Relaxed structures: Ti3SiB

Hydrostatic pressure was applied to Ti3SiB. The atoms and the lattice relaxed at each pressure.

Ti3SiB (Cmcm), relaxed in PBEsol (doubtful: it relaxed to a cell whose proportions differ from the given one's by over 8%):
{"group": "Cmcm", "cell": {"a": 3.449, "b": 9.578, "c": 8.359}, "sites": [["B", "4a", 0, 0, 0], ["Si", "4c", 0, 0.2305, 0.25], ["Ti", "4c", 0, 0.0615, 0.75], ["Ti", "8f", 0, 0.3611, 0.5471]]}

Ti3SiB (Cmcm), relaxed in HSE06:
{"group": "Cmcm", "cell": {"a": 3.246, "b": 10.269, "c": 8.411}, "sites": [["B", "4a", 0, 0, 0], ["Si", "4c", 0, 0.2448, 0.25], ["Ti", "4c", 0, 0.0496, 0.75], ["Ti", "8f", 0, 0.3631, 0.5444]]}

Ti3SiB (Cmcm), relaxed in HSEsol:
{"group": "Cmcm", "cell": {"a": 3.231, "b": 10.158, "c": 8.365}, "sites": [["B", "4a", 0, 0, 0], ["Si", "4c", 0, 0.2441, 0.25], ["Ti", "4c", 0, 0.0497, 0.75], ["Ti", "8f", 0, 0.3624, 0.5442]]}

Ti3SiB (Cmcm), at 2 GPa, relaxed in r2SCAN:
{"group": "Cmcm", "cell": {"a": 3.337, "b": 9.985, "c": 8.396}, "sites": [["B", "4a", 0, 0, 0], ["Si", "4c", 0, 0.2403, 0.25], ["Ti", "4c", 0, 0.0545, 0.75], ["Ti", "8f", 0, 0.3614, 0.5457]]}

Ti3SiB (Cmcm), at 2 GPa, relaxed in PBEsol (doubtful: it relaxed to a cell whose proportions differ from the given one's by over 8%):
{"group": "Cmcm", "cell": {"a": 3.44, "b": 9.515, "c": 8.329}, "sites": [["B", "4a", 0, 0, 0], ["Si", "4c", 0, 0.23, 0.25], ["Ti", "4c", 0, 0.0619, 0.75], ["Ti", "8f", 0, 0.3608, 0.5472]]}

Ti3SiB (Cmcm), at 2 GPa, relaxed in HSE06:
{"group": "Cmcm", "cell": {"a": 3.238, "b": 10.201, "c": 8.382}, "sites": [["B", "4a", 0, 0, 0], ["Si", "4c", 0, 0.2444, 0.25], ["Ti", "4c", 0, 0.0498, 0.75], ["Ti", "8f", 0, 0.3627, 0.5444]]}

Ti3SiB (Cmcm), at 2 GPa, relaxed in HSEsol:
{"group": "Cmcm", "cell": {"a": 3.248, "b": 10.018, "c": 8.332}, "sites": [["B", "4a", 0, 0, 0], ["Si", "4c", 0, 0.2425, 0.25], ["Ti", "4c", 0, 0.0508, 0.75], ["Ti", "8f", 0, 0.3616, 0.5445]]}

Ti3SiB (Cmcm), at 4 GPa, relaxed in r2SCAN:
{"group": "Cmcm", "cell": {"a": 3.336, "b": 9.899, "c": 8.366}, "sites": [["B", "4a", 0, 0, 0], ["Si", "4c", 0, 0.2394, 0.25], ["Ti", "4c", 0, 0.055, 0.75], ["Ti", "8f", 0, 0.361, 0.5459]]}

Ti3SiB (Cmcm), at 4 GPa, relaxed in PBEsol:
{"group": "Cmcm", "cell": {"a": 3.43, "b": 9.462, "c": 8.301}, "sites": [["B", "4a", 0, 0, 0], ["Si", "4c", 0, 0.2298, 0.25], ["Ti", "4c", 0, 0.0621, 0.75], ["Ti", "8f", 0, 0.3606, 0.5472]]}

Ti3SiB (Cmcm), at 4 GPa, relaxed in HSE06:
{"group": "Cmcm", "cell": {"a": 3.231, "b": 10.128, "c": 8.354}, "sites": [["B", "4a", 0, 0, 0], ["Si", "4c", 0, 0.244, 0.25], ["Ti", "4c", 0, 0.0498, 0.75], ["Ti", "8f", 0, 0.3621, 0.5444]]}

Ti3SiB (Cmcm), at 4 GPa, relaxed in HSEsol:
{"group": "Cmcm", "cell": {"a": 3.264, "b": 9.891, "c": 8.297}, "sites": [["B", "4a", 0, 0, 0], ["Si", "4c", 0, 0.2406, 0.25], ["Ti", "4c", 0, 0.0524, 0.75], ["Ti", "8f", 0, 0.361, 0.5447]]}

Ti3SiB (Cmcm), at 6 GPa, relaxed in r2SCAN:
{"group": "Cmcm", "cell": {"a": 3.332, "b": 9.823, "c": 8.339}, "sites": [["B", "4a", 0, 0, 0], ["Si", "4c", 0, 0.2387, 0.25], ["Ti", "4c", 0, 0.0554, 0.75], ["Ti", "8f", 0, 0.3607, 0.5459]]}

Ti3SiB (Cmcm), at 6 GPa, relaxed in PBEsol:
{"group": "Cmcm", "cell": {"a": 3.421, "b": 9.411, "c": 8.274}, "sites": [["B", "4a", 0, 0, 0], ["Si", "4c", 0, 0.2294, 0.25], ["Ti", "4c", 0, 0.0624, 0.75], ["Ti", "8f", 0, 0.3603, 0.5472]]}

Ti3SiB (Cmcm), at 6 GPa, relaxed in HSE06:
{"group": "Cmcm", "cell": {"a": 3.242, "b": 10.019, "c": 8.326}, "sites": [["B", "4a", 0, 0, 0], ["Si", "4c", 0, 0.2429, 0.25], ["Ti", "4c", 0, 0.0507, 0.75], ["Ti", "8f", 0, 0.3616, 0.5446]]}

Ti3SiB (Cmcm), at 6 GPa, relaxed in HSEsol:
{"group": "Cmcm", "cell": {"a": 3.267, "b": 9.806, "c": 8.269}, "sites": [["B", "4a", 0, 0, 0], ["Si", "4c", 0, 0.2395, 0.25], ["Ti", "4c", 0, 0.0531, 0.75], ["Ti", "8f", 0, 0.3606, 0.5448]]}
